Relaxed structures: In3AlO6

One point defect at a time was put into In3AlO6: In-on-Al antisite; In vacancy (site 2 of 3); In vacancy (site 3 of 3). The perfect cell has 40 atoms. Its lattice was held, and the atoms relaxed.

A neutral In-on-Al antisite in In3AlO6 (R3), 40-atom cell, relaxed in LDA (VASP):
{"group": "R3", "cell": {"a": 10.587, "c": 13.928}, "sites": [["Al", "9b", 0.0011, 0.5012, 0.35], ["In", "3a", 0, 0, 0.1325], ["In", "3a", 0, 0, 0.3553], ["In", "3a", 0, 0, 0.6414], ["In", "3a", 0, 0, 0.8573], ["In", "9b", 0.0014, 0.5001, 0.8585], ["In", "9b", 0.0072, 0.502, 0.6411], ["In", "9b", 0.1688, 0.829, 0.4704], ["O", "9b", 0.0004, 0.6847, 0.08], ["O", "9b", 0.0076, 0.3646, 0.2586], ["O", "9b", 0.0235, 0.8281, 0.5891], ["O", "9b", 0.024, 0.1669, 0.7502], ["O", "9b", 0.1492, 0.4795, 0.7485], ["O", "9b", 0.15, 0.1459, 0.2482], ["O", "9b", 0.1684, 0.4805, 0.0855], ["O", "9b", 0.176, 0.6987, 0.591]]}

A neutral In vacancy (site 2 of 3) in In3AlO6 (R3), 40-atom cell, spin-polarized, relaxed in LDA (VASP):
{"group": "R3", "cell": {"a": 10.587, "c": 13.928}, "sites": [["Al", "3a", 0, 0, 0.3499], ["Al", "9b", 0.1678, 0.8312, 0.6826], ["In", "3a", 0, 0, 0.1346], ["In", "3a", 0, 0, 0.6644], ["In", "9b", 0.0001, 0.4992, 0.6388], ["In", "9b", 0.1682, 0.8306, 0.1897], ["In", "9b", 0.171, 0.344, 0.4684], ["O", "9b", 0.001, 0.1853, 0.0797], ["O", "9b", 0.0016, 0.6871, 0.0842], ["O", "9b", 0.005, 0.3617, 0.2537], ["O", "9b", 0.008, 0.8638, 0.2562], ["O", "9b", 0.0222, 0.8299, 0.594], ["O", "9b", 0.0265, 0.18, 0.7456], ["O", "9b", 0.1604, 0.6996, 0.5907], ["O", "9b", 0.1663, 0.0163, 0.4144]]}

A neutral In vacancy (site 3 of 3) in In3AlO6 (R3), 40-atom cell, spin-polarized, relaxed in LDA (VASP):
{"group": "R3", "cell": {"a": 10.587, "c": 13.928}, "sites": [["Al", "3a", 0, 0, 0.3472], ["Al", "9b", 0.0041, 0.5028, 0.3481], ["In", "3a", 0, 0, 0.635], ["In", "3a", 0, 0, 0.8559], ["In", "9b", 0.0023, 0.5012, 0.1343], ["In", "9b", 0.0049, 0.5005, 0.6421], ["In", "9b", 0.0181, 0.5106, 0.8558], ["O", "9b", 0.0024, 0.8583, 0.2676], ["O", "9b", 0.0092, 0.3643, 0.2542], ["O", "9b", 0.0174, 0.163, 0.7466], ["O", "9b", 0.0182, 0.8213, 0.589], ["O", "9b", 0.0234, 0.6701, 0.7499], ["O", "9b", 0.1307, 0.4611, 0.7464], ["O", "9b", 0.1648, 0.0209, 0.4188], ["O", "9b", 0.174, 0.6984, 0.5896]]}
